Relaxed structures: CuInSn2

The amount of Ga in CuInSn2 was varied, by putting it in place of one In atom in cells of 32 and 16 atoms. In each cell the atoms and the lattice relaxed.

CuInSn2 (P4/mmm), relaxed in HISS (doubtful: it relaxed to a cell whose proportions differ from the given one's by over 8%):
{"group": "P4/mmm", "cell": {"a": 3.129, "c": 9.359}, "sites": [["Cu", "1a", 0, 0, 0], ["In", "1b", 0, 0, 0.5], ["Sn", "2h", 0.5, 0.5, 0.1998]]}

CuInSn2 (P4/mmm), relaxed in HSE06:
{"group": "P4/mmm", "cell": {"a": 3.223, "c": 8.852}, "sites": [["Cu", "1a", 0, 0, 0], ["In", "1b", 0, 0, 0.5], ["Sn", "2h", 0.5, 0.5, 0.201]]}

Ga substituting for In in CuInSn2 (P4/mmm), 12.5% Ga, relaxed in r2SCAN:
{"group": "I4/mmm", "cell": {"a": 9.156, "c": 17.186}, "sites": [["Cu", "4d", 0, 0.5, 0.25], ["Cu", "4e", 0, 0, 0.2505], ["Cu", "8f", 0.25, 0.25, 0.25], ["Ga", "2a", 0, 0, 0], ["In", "2b", 0, 0, 0.5], ["In", "4c", 0, 0.5, 0], ["In", "8h", 0.2401, 0.2401, 0], ["Sn", "16n", 0, 0.2488, 0.1507], ["Sn", "16n", 0, 0.2501, 0.35]]}

Ga substituting for In in CuInSn2 (P4/mmm), 12.5% Ga, relaxed in PBEsol:
{"group": "I4/mmm", "cell": {"a": 9.108, "c": 16.849}, "sites": [["Cu", "4d", 0, 0.5, 0.25], ["Cu", "4e", 0, 0, 0.2504], ["Cu", "8f", 0.25, 0.25, 0.25], ["Ga", "2a", 0, 0, 0], ["In", "2b", 0, 0, 0.5], ["In", "4c", 0, 0.5, 0], ["In", "8h", 0.2434, 0.2434, 0], ["Sn", "16n", 0, 0.2484, 0.1489], ["Sn", "16n", 0, 0.2502, 0.3513]]}

Ga substituting for In in CuInSn2 (P4/mmm), 12.5% Ga, relaxed in HISS:
{"group": "I4/mmm", "cell": {"a": 9.141, "c": 17.258}, "sites": [["Cu", "4d", 0, 0.5, 0.25], ["Cu", "4e", 0, 0, 0.2506], ["Cu", "8f", 0.25, 0.25, 0.25], ["Ga", "2a", 0, 0, 0], ["In", "2b", 0, 0, 0.5], ["In", "4c", 0, 0.5, 0], ["In", "8h", 0.243, 0.243, 0], ["Sn", "16n", 0, 0.2488, 0.1487], ["Sn", "16n", 0, 0.2501, 0.3518]]}

Ga substituting for In in CuInSn2 (P4/mmm), 12.5% Ga, relaxed in HSE06:
{"group": "I4/mmm", "cell": {"a": 9.185, "c": 17.245}, "sites": [["Cu", "4d", 0, 0.5, 0.25], ["Cu", "4e", 0, 0, 0.2506], ["Cu", "8f", 0.25, 0.25, 0.25], ["Ga", "2a", 0, 0, 0], ["In", "2b", 0, 0, 0.5], ["In", "4c", 0, 0.5, 0], ["In", "8h", 0.2433, 0.2433, 0], ["Sn", "16n", 0, 0.2486, 0.1488], ["Sn", "16n", 0, 0.2501, 0.3517]]}

Ga substituting for In in CuInSn2 (P4/mmm), 25% Ga, relaxed in r2SCAN (doubtful: the k-mesh, or the interpolation on it, may be too coarse):
{"group": "I4/mmm", "cell": {"a": 6.617, "c": 16.244}, "sites": [["Cu", "4d", 0, 0.5, 0.25], ["Cu", "4e", 0, 0, 0.2485], ["Ga", "2b", 0, 0, 0.5], ["In", "2a", 0, 0, 0], ["In", "4c", 0, 0.5, 0], ["Sn", "16m", 0.2476, 0.2476, 0.3504]]}

Ga substituting for In in CuInSn2 (P4/mmm), 25% Ga, relaxed in PBEsol (doubtful: the k-mesh, or the interpolation on it, may be too coarse):
{"group": "I4/mmm", "cell": {"a": 6.567, "c": 16.033}, "sites": [["Cu", "4d", 0, 0.5, 0.25], ["Cu", "4e", 0, 0, 0.2483], ["Ga", "2b", 0, 0, 0.5], ["In", "2a", 0, 0, 0], ["In", "4c", 0, 0.5, 0], ["Sn", "16m", 0.2476, 0.2476, 0.3517]]}

Ga substituting for In in CuInSn2 (P4/mmm), 25% Ga, relaxed in r2SCAN+D3(BJ) (doubtful: the k-mesh, or the interpolation on it, may be too coarse):
{"group": "I4/mmm", "cell": {"a": 6.568, "c": 16.043}, "sites": [["Cu", "4d", 0, 0.5, 0.25], ["Cu", "4e", 0, 0, 0.2482], ["Ga", "2b", 0, 0, 0.5], ["In", "2a", 0, 0, 0], ["In", "4c", 0, 0.5, 0], ["Sn", "16m", 0.2473, 0.2473, 0.3517]]}

Ga substituting for In in CuInSn2 (P4/mmm), 25% Ga, relaxed in HISS (doubtful: the k-mesh, or the interpolation on it, may be too coarse):
{"group": "I4/mmm", "cell": {"a": 6.637, "c": 16.176}, "sites": [["Cu", "4d", 0, 0.5, 0.25], ["Cu", "4e", 0, 0, 0.2482], ["Ga", "2b", 0, 0, 0.5], ["In", "2a", 0, 0, 0], ["In", "4c", 0, 0.5, 0], ["Sn", "16m", 0.2474, 0.2474, 0.3521]]}

Ga substituting for In in CuInSn2 (P4/mmm), 25% Ga, relaxed in HSE06 (doubtful: the k-mesh, or the interpolation on it, may be too coarse):
{"group": "I4/mmm", "cell": {"a": 6.663, "c": 16.214}, "sites": [["Cu", "4d", 0, 0.5, 0.25], ["Cu", "4e", 0, 0, 0.2482], ["Ga", "2b", 0, 0, 0.5], ["In", "2a", 0, 0, 0], ["In", "4c", 0, 0.5, 0], ["Sn", "16m", 0.2474, 0.2474, 0.3518]]}
